Relaxed structures: Sr5CaZn6

In Sr5CaZn6, one Sr atom in 15 (site 3 of 3) was replaced by La or Hf. All runs used one cell of 36 atoms, in which the atoms and the lattice relaxed.

Sr5CaZn6 (C2/m), relaxed in r2SCAN:
{"group": "C2/m", "cell": {"a": 5.441, "b": 16.39, "c": 7.671, "beta": 90.01}, "sites": [["Ca", "2c", 0, 0, 0.5], ["Sr", "2a", 0, 0, 0], ["Sr", "4g", 0, 0.3322, 0], ["Sr", "4h", 0, 0.334, 0.5], ["Zn", "4i", 0.0003, 0.5, 0.7392], ["Zn", "8j", 0.0001, 0.1629, 0.7427]]}

Sr5CaZn6 (C2/m), relaxed in PBEsol:
{"group": "C2/m", "cell": {"a": 5.349, "b": 16.095, "c": 7.592, "beta": 90.04}, "sites": [["Ca", "2c", 0, 0, 0.5], ["Sr", "2a", 0, 0, 0], ["Sr", "4g", 0, 0.3323, 0], ["Sr", "4h", 0, 0.3338, 0.5], ["Zn", "4i", 0.0002, 0.5, 0.2598], ["Zn", "8j", 0.0001, 0.1631, 0.2566]]}

Sr5CaZn6 (C2/m), relaxed in HSE06:
{"group": "C2/m", "cell": {"a": 5.514, "b": 16.611, "c": 7.799, "beta": 90.03}, "sites": [["Ca", "2c", 0, 0, 0.5], ["Sr", "2a", 0, 0, 0], ["Sr", "4g", 0, 0.3321, 0], ["Sr", "4h", 0, 0.3341, 0.5], ["Zn", "4i", 0.0002, 0.5, 0.7415], ["Zn", "8j", 0.0001, 0.1633, 0.744]]}

La substituting for Sr (site 3 of 3) in Sr5CaZn6 (C2/m), 1 in 15, relaxed in r2SCAN:
36
Lattice="-5.4253 0 7.67 2.7121 -8.1641 7.6696 2.7121 8.1641 7.6696" pbc="T T T"
Ca 0 0.003 3.834
Zn 0.076 -2.653 5.622
Zn -2.707 -0.001 5.647
Zn -0.001 2.645 5.705
Sr 0 -5.414 7.67
Sr 2.703 -2.741 7.695
Sr -5.417 0.002 7.667
Sr 0 -0.017 7.67
Sr 0 5.429 7.67
Zn 0 2.645 9.635
Zn 2.71 -5.507 9.651
Zn -0.076 -2.653 9.717
Zn -2.707 -0.087 9.727
Zn 2.706 -0.001 9.693
Zn 2.796 5.513 9.694
Sr 0.007 -5.454 11.505
La -2.713 -2.717 11.505
Sr 2.699 -2.711 11.519
Ca 0 0.003 11.506
Sr -2.713 2.694 11.505
Sr 2.705 2.71 11.504
Sr 0.012 5.453 11.49
Zn -2.716 -5.426 13.33
Zn -0.084 -2.652 13.315
Zn -2.719 -0.087 13.283
Zn 2.709 0.01 13.339
Zn -2.707 5.509 13.331
Zn 0.001 2.657 13.358
Sr -0.004 -5.426 15.339
Sr -0.009 0.002 15.342
Sr -2.71 2.738 15.34
Sr 0.008 5.423 15.314
Zn -0.007 -2.655 17.348
Zn 2.714 0.01 17.34
Zn 0.002 2.738 17.349
Ca -0.001 0.015 19.174

La substituting for Sr (site 3 of 3) in Sr5CaZn6 (C2/m), 1 in 15, relaxed in PBEsol:
36
Lattice="-5.3403 0 7.5759 2.6671 -8.0244 7.5737 2.6671 8.0244 7.5737" pbc="T T T"
Ca -0.001 0.002 3.786
Zn 0.075 -2.613 5.561
Zn -2.665 -0.001 5.59
Zn -0.002 2.607 5.644
Sr -0.002 -5.322 7.574
Sr 2.655 -2.691 7.603
Sr -5.331 0.004 7.572
Sr -0.002 -0.017 7.574
Sr -0.002 5.337 7.574
Zn 2.664 -5.408 9.524
Zn -0.002 2.607 9.505
Zn -0.079 -2.613 9.587
Zn -2.668 -0.085 9.591
Zn 2.661 -0.001 9.559
Zn 2.75 5.413 9.56
Sr 0.011 5.356 11.348
Sr 0.004 -5.358 11.362
La -2.672 -2.672 11.362
Sr 2.652 -2.669 11.375
Ca -0.003 0.002 11.363
Sr -2.672 2.65 11.362
Sr 2.659 2.666 11.361
Zn -2.676 -0.085 13.133
Zn -2.675 -5.326 13.172
Zn -0.087 -2.611 13.162
Zn 2.663 0.007 13.184
Zn -0.001 2.617 13.198
Zn -2.668 5.41 13.177
Sr -0.01 -5.337 15.149
Sr -2.667 2.687 15.15
Sr 0.008 5.333 15.119
Sr -0.013 0.004 15.152
Zn -0.01 -2.614 17.122
Zn 2.667 0.007 17.112
Zn -0.003 2.698 17.126
Ca -0.005 0.015 18.936

La substituting for Sr (site 3 of 3) in Sr5CaZn6 (C2/m), 1 in 15, relaxed in HSE06:
36
Lattice="-5.4967 0 7.7977 2.7434 -8.2714 7.7942 2.7434 8.2714 7.7942" pbc="T T T"
Ca 0.004 -0.002 3.895
Zn 0.078 -2.694 5.721
Zn -2.741 -0.003 5.754
Zn -0.003 2.681 5.807
Sr -0.003 -5.484 7.795
Sr 2.735 -2.777 7.817
Sr -5.488 0.004 7.793
Sr -0.003 -0.018 7.795
Sr -0.003 5.499 7.795
Zn 2.74 -5.573 9.8
Zn 2.734 -0.003 9.837
Zn -0.004 2.681 9.784
Zn 2.833 5.581 9.843
Zn -0.085 -2.694 9.87
Zn -2.744 -0.096 9.877
Sr 0 -5.525 11.695
La -2.752 -2.748 11.694
Sr 2.73 -2.745 11.709
Ca -0.01 -0.002 11.696
Sr -2.752 2.724 11.694
Sr 2.737 2.747 11.69
Sr 0.007 5.527 11.676
Zn -0.097 -2.691 13.542
Zn -2.759 -0.096 13.512
Zn -2.757 -5.481 13.552
Zn 2.737 0.013 13.571
Zn -0.004 2.699 13.585
Zn -2.743 5.575 13.567
Sr -0.01 -5.496 15.589
Sr -0.015 0.004 15.595
Sr -2.75 2.775 15.593
Sr 0.002 5.494 15.568
Zn -0.017 -2.696 17.616
Zn 2.743 0.013 17.608
Zn -0.003 2.79 17.631
Ca -0.008 0.016 19.488

Hf substituting for Sr (site 3 of 3) in Sr5CaZn6 (C2/m), 1 in 15, relaxed in r2SCAN:
36
Lattice="-5.3829 0 7.6328 2.6829 -8.0821 7.6268 2.6829 8.0821 7.6268" pbc="T T T"
Ca 0.019 -0.017 3.807
Zn 0.354 -2.627 5.426
Zn -2.664 0.002 5.575
Zn -0.016 2.581 5.681
Sr -0.006 -5.345 7.629
Sr -0.006 -0.049 7.629
Sr -0.006 5.377 7.629
Sr 2.64 -2.707 7.728
Zn 2.666 -5.473 9.624
Zn 0.005 2.581 9.576
Zn 2.653 0.002 9.683
Zn -0.365 -2.627 9.831
Zn -2.691 -0.365 9.829
Zn 3.069 5.467 9.783
Hf -2.697 -2.698 11.445
Sr -2.697 2.624 11.445
Sr 2.677 2.698 11.43
Sr 0.052 5.391 11.401
Sr -0.006 -5.384 11.454
Sr 2.619 -2.691 11.483
Ca -0.03 -0.017 11.451
Zn -2.71 -5.054 13.115
Zn -0.397 -2.615 13.101
Zn -2.704 -0.365 13.061
Zn -2.681 5.46 13.192
Zn 2.653 0.029 13.252
Zn 0.005 2.609 13.261
Sr -2.685 -8.06 15.223
Sr -2.679 2.693 15.242
Sr 0.031 5.375 15.156
Sr -0.033 -5.389 15.275
Sr -0.027 0.022 15.294
Zn -0.031 -2.622 17.325
Zn 2.701 0.029 17.259
Zn -0.001 3.028 17.402
Ca -0.014 0.055 19.072

Hf substituting for Sr (site 3 of 3) in Sr5CaZn6 (C2/m), 1 in 15, relaxed in PBEsol:
36
Lattice="-5.3037 0 7.5253 2.6426 -7.9604 7.5188 2.6426 7.9604 7.5188" pbc="T T T"
Ca 0.019 -0.018 3.752
Zn 0.332 -2.592 5.377
Zn -2.626 0.003 5.505
Zn -0.018 2.553 5.607
Sr -0.006 -5.263 7.521
Sr -0.006 -0.047 7.521
Sr -0.006 5.297 7.521
Sr 2.593 -2.665 7.636
Zn 0.006 2.553 9.435
Zn 2.623 -5.384 9.486
Zn 2.614 0.003 9.537
Zn 3.009 5.377 9.611
Zn -0.344 -2.592 9.665
Zn -2.652 -0.346 9.66
Sr 0.059 5.308 11.234
Sr -0.01 -5.3 11.292
Hf -2.658 -2.658 11.284
Sr 2.572 -2.652 11.327
Ca -0.031 -0.018 11.29
Sr -2.658 2.579 11.284
Sr 2.64 2.661 11.268
Zn -0.379 -2.583 12.95
Zn -2.664 -0.346 12.907
Zn -2.669 -4.993 12.957
Zn -2.641 5.371 13.017
Zn 2.611 0.03 13.078
Zn 0.007 2.577 13.075
Sr 0.037 5.295 14.925
Sr -2.642 -7.937 15.01
Sr -2.638 2.648 15.027
Sr -0.036 -5.312 15.059
Sr -0.031 0.024 15.076
Zn 2.661 0.03 17.002
Zn -0.033 -2.59 17.069
Zn -0.005 2.967 17.128
Ca -0.015 0.061 18.802

Hf substituting for Sr (site 3 of 3) in Sr5CaZn6 (C2/m), 1 in 15, relaxed in HSE06:
36
Lattice="-5.454 0 7.7476 2.7177 -8.1903 7.7411 2.7177 8.1903 7.7411" pbc="T T T"
Ca 0.031 -0.028 3.861
Zn 0.356 -2.669 5.519
Zn -2.693 0.004 5.67
Zn -0.022 2.619 5.768
Sr -0.006 -5.413 7.743
Sr -0.006 -0.048 7.743
Sr -0.006 5.446 7.743
Sr 2.675 -2.743 7.839
Zn 0.009 2.619 9.718
Zn 2.698 -5.543 9.766
Zn 2.68 0.004 9.817
Zn 3.105 5.53 9.911
Zn -0.368 -2.669 9.968
Zn -2.725 -0.367 9.955
Sr -0.018 -5.45 11.627
Hf -2.733 -2.724 11.617
Ca -0.043 -0.028 11.626
Sr -2.733 2.661 11.617
Sr 2.723 2.74 11.601
Sr 0.049 5.465 11.572
Sr 2.656 -2.725 11.656
Zn -2.747 -5.111 13.322
Zn -0.4 -2.66 13.316
Zn -2.742 -0.367 13.279
Zn -2.717 5.525 13.409
Zn 2.684 0.031 13.469
Zn 0.008 2.647 13.461
Sr -2.721 -8.168 15.447
Sr 0.031 5.447 15.388
Sr -0.033 -5.46 15.507
Sr -0.028 0.023 15.529
Sr -2.716 2.73 15.468
Zn 2.739 0.031 17.5
Zn -0.032 -2.665 17.567
Zn -0.001 3.079 17.654
Ca -0.015 0.052 19.358
